Relaxed structures: Ba2IrO3

In Ba2IrO3, every Ba atom was replaced by Ca, Sr or Pb. Each began in the structure of Ba2IrO3, and the atoms and the lattice relaxed within its symmetry.

Ba2IrO3 (Immm), relaxed in vdW-DF-cx (VASP):
{"group": "Immm", "cell": {"a": 3.884, "b": 3.956, "c": 13.331}, "sites": [["Ba", "4i", 0, 0, 0.3534], ["Ir", "2a", 0, 0, 0], ["O", "2b", 0, 0.5, 0.5], ["O", "4i", 0, 0, 0.1569]]}

Ba2IrO3 (Immm), relaxed in r2SCAN-L (VASP):
{"group": "Immm", "cell": {"a": 3.917, "b": 3.997, "c": 13.45}, "sites": [["Ba", "4i", 0, 0, 0.3532], ["Ir", "2a", 0, 0, 0], ["O", "2b", 0, 0.5, 0.5], ["O", "4i", 0, 0, 0.157]]}

Ba2IrO3 (Immm), relaxed in HSEsol (our DFT code):
{"group": "Immm", "cell": {"a": 3.844, "b": 3.966, "c": 13.202}, "sites": [["Ba", "4i", 0, 0, 0.3542], ["Ir", "2a", 0, 0, 0], ["O", "2b", 0, 0.5, 0.5], ["O", "4i", 0, 0, 0.1554]]}

Ba2IrO3 (Immm), relaxed in HSE06 (our DFT code):
{"group": "Immm", "cell": {"a": 3.875, "b": 4.013, "c": 13.34}, "sites": [["Ba", "4i", 0, 0, 0.3543], ["Ir", "2a", 0, 0, 0], ["O", "2b", 0, 0.5, 0.5], ["O", "4i", 0, 0, 0.1552]]}

Ca2IrO3 (Immm), unstable to distortion according to a learned potential, relaxed in PBEsol (our DFT code):
{"group": "Immm", "cell": {"a": 3.275, "b": 3.789, "c": 12.387}, "sites": [["Ca", "4i", 0, 0, 0.3481], ["Ir", "2a", 0, 0, 0], ["O", "2d", 0, 0.5, 0], ["O", "4i", 0, 0, 0.1664]]}

Ca2IrO3 (Immm), unstable to distortion according to a learned potential, relaxed in r2SCAN-L (VASP):
{"group": "Immm", "cell": {"a": 3.284, "b": 3.84, "c": 12.53}, "sites": [["Ca", "4i", 0, 0, 0.348], ["Ir", "2a", 0, 0, 0], ["O", "2d", 0, 0.5, 0], ["O", "4i", 0, 0, 0.1671]]}

Ca2IrO3 (Immm), unstable to distortion according to a learned potential, relaxed in HSE06 (our DFT code):
{"group": "Immm", "cell": {"a": 3.25, "b": 3.81, "c": 12.532}, "sites": [["Ca", "4i", 0, 0, 0.3472], ["Ir", "2a", 0, 0, 0], ["O", "2d", 0, 0.5, 0], ["O", "4i", 0, 0, 0.1656]]}

Sr2IrO3 (Immm), relaxed in r2SCAN-L (VASP):
{"group": "Immm", "cell": {"a": 3.667, "b": 3.857, "c": 13.017}, "sites": [["Ir", "2a", 0, 0, 0], ["O", "2d", 0, 0.5, 0], ["O", "4i", 0, 0, 0.1622], ["Sr", "4i", 0, 0, 0.3512]]}

Sr2IrO3 (Immm), relaxed in HSE06 (our DFT code):
{"group": "Immm", "cell": {"a": 3.659, "b": 3.81, "c": 12.965}, "sites": [["Ir", "2a", 0, 0, 0], ["O", "2d", 0, 0.5, 0], ["O", "4i", 0, 0, 0.1608], ["Sr", "4i", 0, 0, 0.3507]]}

Pb2IrO3 (Immm), unstable to distortion according to a learned potential, relaxed in PBEsol (our DFT code):
{"group": "Immm", "cell": {"a": 3.791, "b": 3.795, "c": 13.006}, "sites": [["Ir", "2a", 0, 0, 0], ["O", "2b", 0, 0.5, 0.5], ["O", "4i", 0, 0, 0.1591], ["Pb", "4i", 0, 0, 0.3488]]}

Pb2IrO3 (Immm), unstable to distortion according to a learned potential, relaxed in vdW-DF-cx (VASP):
{"group": "Immm", "cell": {"a": 3.705, "b": 3.832, "c": 13.062}, "sites": [["Ir", "2a", 0, 0, 0], ["O", "2d", 0, 0.5, 0], ["O", "4i", 0, 0, 0.1601], ["Pb", "4i", 0, 0, 0.3495]]}

Pb2IrO3 (Immm), unstable to distortion according to a learned potential, relaxed in r2SCAN-L (VASP):
{"group": "Immm", "cell": {"a": 3.812, "b": 3.861, "c": 13.092}, "sites": [["Ir", "2a", 0, 0, 0], ["O", "2d", 0, 0.5, 0], ["O", "4i", 0, 0, 0.1611], ["Pb", "4i", 0, 0, 0.349]]}

Pb2IrO3 (Immm), unstable to distortion according to a learned potential, relaxed in HSEsol (our DFT code):
{"group": "Immm", "cell": {"a": 3.768, "b": 3.78, "c": 12.881}, "sites": [["Ir", "2a", 0, 0, 0], ["O", "2d", 0, 0.5, 0], ["O", "4i", 0, 0, 0.1603], ["Pb", "4i", 0, 0, 0.349]]}

Pb2IrO3 (Immm), unstable to distortion according to a learned potential, relaxed in HSE06 (our DFT code):
{"group": "Immm", "cell": {"a": 3.806, "b": 3.826, "c": 12.989}, "sites": [["Ir", "2a", 0, 0, 0], ["O", "2b", 0, 0.5, 0.5], ["O", "4i", 0, 0, 0.1603], ["Pb", "4i", 0, 0, 0.349]]}

Sr2IrO3 (Immm), held on the lattice of Ba2IrO3, relaxed in r2SCAN (our DFT code):
{"group": "Immm", "cell": {"a": 3.885, "b": 4.02, "c": 13.41}, "sites": [["Ir", "2a", 0, 0, 0], ["O", "2b", 0, 0.5, 0.5], ["O", "4i", 0, 0, 0.1591], ["Sr", "4i", 0, 0, 0.3519]]}

Sr2IrO3 (Immm), held on the lattice of Ba2IrO3, relaxed in PBEsol (our DFT code):
{"group": "Immm", "cell": {"a": 3.853, "b": 3.979, "c": 13.255}, "sites": [["Ir", "2a", 0, 0, 0], ["O", "2b", 0, 0.5, 0.5], ["O", "4i", 0, 0, 0.1593], ["Sr", "4i", 0, 0, 0.3517]]}

Sr2IrO3 (Immm), held on the lattice of Ba2IrO3, relaxed in r2SCAN-L (VASP):
{"group": "Immm", "cell": {"a": 3.917, "b": 3.997, "c": 13.45}, "sites": [["Ir", "2a", 0, 0, 0], ["O", "2b", 0, 0.5, 0.5], ["O", "4i", 0, 0, 0.1602], ["Sr", "4i", 0, 0, 0.3514]]}

Sr2IrO3 (Immm), held on the lattice of Ba2IrO3, relaxed in HSE06 (our DFT code):
{"group": "Immm", "cell": {"a": 3.874, "b": 4.012, "c": 13.343}, "sites": [["Ir", "2a", 0, 0, 0], ["O", "2b", 0, 0.5, 0.5], ["O", "4i", 0, 0, 0.1592], ["Sr", "4i", 0, 0, 0.3504]]}
